Relaxed structures: Ti3InO

One point defect at a time was put into Ti3InO: Ti vacancy (15-fold site); In vacancy; Ti-on-In antisite. The perfect cell has 30 atoms. Its lattice was held, and the atoms relaxed.

Ti3InO (Cmcm), relaxed in r2SCAN:
{"group": "Cmcm", "cell": {"a": 3.061, "b": 11.079, "c": 8.772}, "sites": [["In", "4c", 0, 0.2509, 0.75], ["O", "4a", 0, 0, 0], ["Ti", "4c", 0, 0.0226, 0.25], ["Ti", "8f", 0, 0.3789, 0.0226]]}

Ti3InO (Cmcm), relaxed in r2SCAN+D3(BJ)-ATM:
{"group": "Cmcm", "cell": {"a": 3.05, "b": 11.03, "c": 8.746}, "sites": [["In", "4c", 0, 0.2508, 0.75], ["O", "4a", 0, 0, 0], ["Ti", "4c", 0, 0.0226, 0.25], ["Ti", "8f", 0, 0.3785, 0.0225]]}

A neutral Ti vacancy (15-fold site) in Ti3InO (Cmcm), 30-atom cell, relaxed in r2SCAN:
{"group": "Amm2", "cell": {"a": 8.772, "b": 9.182, "c": 11.079}, "sites": [["In", "2a", 0, 0, 0.0849], ["In", "2b", 0.5, 0, 0.5844], ["In", "4d", 0, 0.1632, 0.579], ["In", "4e", 0.5, 0.1692, 0.085], ["O", "4c", 0.26, 0, 0.3327], ["O", "8f", 0.2452, 0.1686, 0.8337], ["Ti", "2b", 0.5, 0, 0.3073], ["Ti", "4c", 0.2292, 0, 0.7133], ["Ti", "4c", 0.2749, 0, 0.9544], ["Ti", "4d", 0, 0.1569, 0.8579], ["Ti", "4e", 0.5, 0.1664, 0.8118], ["Ti", "8f", 0.2224, 0.164, 0.2123], ["Ti", "8f", 0.274, 0.1644, 0.4536]]}

A neutral Ti vacancy (15-fold site) in Ti3InO (Cmcm), 30-atom cell, relaxed in PBEsol:
{"group": "Amm2", "cell": {"a": 8.635, "b": 9.168, "c": 11.026}, "sites": [["In", "2a", 0, 0, 0.0824], ["In", "2b", 0.5, 0, 0.585], ["In", "4d", 0, 0.1626, 0.5787], ["In", "4e", 0.5, 0.1697, 0.086], ["O", "4c", 0.2579, 0, 0.3325], ["O", "8f", 0.2467, 0.1682, 0.8338], ["Ti", "2b", 0.5, 0, 0.3065], ["Ti", "4c", 0.2263, 0, 0.7146], ["Ti", "4c", 0.2779, 0, 0.953], ["Ti", "4d", 0, 0.1602, 0.8584], ["Ti", "4e", 0.5, 0.1668, 0.8112], ["Ti", "8f", 0.2193, 0.164, 0.2142], ["Ti", "8f", 0.2758, 0.1641, 0.4521]]}

A neutral Ti vacancy (15-fold site) in Ti3InO (Cmcm), 30-atom cell, relaxed in r2SCAN+D3(BJ)-ATM:
{"group": "Amm2", "cell": {"a": 8.746, "b": 9.149, "c": 11.03}, "sites": [["In", "2a", 0, 0, 0.085], ["In", "2b", 0.5, 0, 0.5842], ["In", "4d", 0, 0.1628, 0.579], ["In", "4e", 0.5, 0.1693, 0.085], ["O", "4c", 0.2595, 0, 0.3327], ["O", "8f", 0.2451, 0.1686, 0.8337], ["Ti", "2b", 0.5, 0, 0.3072], ["Ti", "4c", 0.2294, 0, 0.7129], ["Ti", "4c", 0.2751, 0, 0.9551], ["Ti", "4d", 0, 0.1568, 0.8579], ["Ti", "4e", 0.5, 0.1665, 0.8118], ["Ti", "8f", 0.2221, 0.1641, 0.2118], ["Ti", "8f", 0.2739, 0.1644, 0.4539]]}

A neutral In vacancy in Ti3InO (Cmcm), 30-atom cell, relaxed in r2SCAN:
{"group": "Amm2", "cell": {"a": 8.772, "b": 9.182, "c": 11.079}, "sites": [["In", "2b", 0.5, 0, 0.5863], ["In", "4d", 0, 0.1831, 0.5796], ["In", "4e", 0.5, 0.1622, 0.0829], ["O", "4c", 0.2456, 0, 0.3332], ["O", "8f", 0.2482, 0.1668, 0.8325], ["Ti", "2a", 0, 0, 0.363], ["Ti", "2b", 0.5, 0, 0.3147], ["Ti", "4c", 0.2222, 0, 0.7117], ["Ti", "4c", 0.248, 0, 0.9588], ["Ti", "4d", 0, 0.1714, 0.851], ["Ti", "4e", 0.5, 0.1637, 0.8126], ["Ti", "8f", 0.2245, 0.1645, 0.2121], ["Ti", "8f", 0.2733, 0.1682, 0.4541]]}

A neutral In vacancy in Ti3InO (Cmcm), 30-atom cell, relaxed in PBEsol:
{"group": "Amm2", "cell": {"a": 8.635, "b": 9.168, "c": 11.026}, "sites": [["In", "2b", 0.5, 0, 0.5867], ["In", "4d", 0, 0.181, 0.5792], ["In", "4e", 0.5, 0.1622, 0.0835], ["O", "4c", 0.2463, 0, 0.3338], ["O", "8f", 0.2482, 0.1674, 0.8321], ["Ti", "2a", 0, 0, 0.3631], ["Ti", "2b", 0.5, 0, 0.3137], ["Ti", "4c", 0.2203, 0, 0.7128], ["Ti", "4c", 0.2504, 0, 0.9568], ["Ti", "4d", 0, 0.171, 0.8522], ["Ti", "4e", 0.5, 0.1637, 0.8121], ["Ti", "8f", 0.2221, 0.1643, 0.213], ["Ti", "8f", 0.2757, 0.1682, 0.4534]]}

A neutral In vacancy in Ti3InO (Cmcm), 30-atom cell, relaxed in r2SCAN+D3(BJ)-ATM:
{"group": "Amm2", "cell": {"a": 8.746, "b": 9.149, "c": 11.03}, "sites": [["In", "2b", 0.5, 0, 0.5862], ["In", "4d", 0, 0.1827, 0.5796], ["In", "4e", 0.5, 0.1621, 0.0829], ["O", "4c", 0.2457, 0, 0.3332], ["O", "8f", 0.2483, 0.1668, 0.8325], ["Ti", "2a", 0, 0, 0.3627], ["Ti", "2b", 0.5, 0, 0.3146], ["Ti", "4c", 0.2221, 0, 0.7113], ["Ti", "4c", 0.2477, 0, 0.9597], ["Ti", "4d", 0, 0.1711, 0.8514], ["Ti", "4e", 0.5, 0.1637, 0.8124], ["Ti", "8f", 0.2241, 0.1644, 0.2114], ["Ti", "8f", 0.2734, 0.1682, 0.4546]]}

A neutral Ti-on-In antisite in Ti3InO (Cmcm), 30-atom cell, relaxed in r2SCAN:
{"group": "Amm2", "cell": {"a": 8.772, "b": 9.182, "c": 11.079}, "sites": [["In", "2b", 0.5, 0, 0.5832], ["In", "4d", 0, 0.1732, 0.5828], ["In", "4e", 0.5, 0.166, 0.0847], ["O", "4c", 0.2514, 0, 0.3383], ["O", "8f", 0.2482, 0.1651, 0.8314], ["Ti", "2a", 0, 0, 0.0789], ["Ti", "2a", 0, 0, 0.3574], ["Ti", "2b", 0.5, 0, 0.3121], ["Ti", "4c", 0.2275, 0, 0.7084], ["Ti", "4c", 0.2649, 0, 0.9571], ["Ti", "4d", 0, 0.1608, 0.8559], ["Ti", "4e", 0.5, 0.1658, 0.812], ["Ti", "8f", 0.2243, 0.16, 0.2112], ["Ti", "8f", 0.2709, 0.1703, 0.455]]}

A neutral Ti-on-In antisite in Ti3InO (Cmcm), 30-atom cell, relaxed in PBEsol:
{"group": "Amm2", "cell": {"a": 8.635, "b": 9.168, "c": 11.026}, "sites": [["In", "2b", 0.5, 0, 0.584], ["In", "4d", 0, 0.1737, 0.5818], ["In", "4e", 0.5, 0.1654, 0.0863], ["O", "4c", 0.2507, 0, 0.3379], ["O", "8f", 0.2487, 0.165, 0.8312], ["Ti", "2a", 0, 0, 0.0756], ["Ti", "2a", 0, 0, 0.3591], ["Ti", "2b", 0.5, 0, 0.3129], ["Ti", "4c", 0.2248, 0, 0.7094], ["Ti", "4c", 0.2658, 0, 0.9562], ["Ti", "4d", 0, 0.1615, 0.8559], ["Ti", "4e", 0.5, 0.1657, 0.8118], ["Ti", "8f", 0.2203, 0.1602, 0.2125], ["Ti", "8f", 0.2737, 0.1706, 0.4538]]}

A neutral Ti-on-In antisite in Ti3InO (Cmcm), 30-atom cell, relaxed in r2SCAN+D3(BJ)-ATM:
{"group": "Amm2", "cell": {"a": 8.746, "b": 9.149, "c": 11.03}, "sites": [["In", "2b", 0.5, 0, 0.5831], ["In", "4d", 0, 0.1733, 0.5829], ["In", "4e", 0.5, 0.166, 0.0845], ["O", "4c", 0.2513, 0, 0.3382], ["O", "8f", 0.2482, 0.1651, 0.8314], ["Ti", "2a", 0, 0, 0.0794], ["Ti", "2a", 0, 0, 0.3577], ["Ti", "2b", 0.5, 0, 0.3119], ["Ti", "4c", 0.2275, 0, 0.7079], ["Ti", "4c", 0.2648, 0, 0.9576], ["Ti", "4d", 0, 0.1608, 0.8558], ["Ti", "4e", 0.5, 0.1657, 0.8117], ["Ti", "8f", 0.2245, 0.1601, 0.2107], ["Ti", "8f", 0.2709, 0.1702, 0.4555]]}
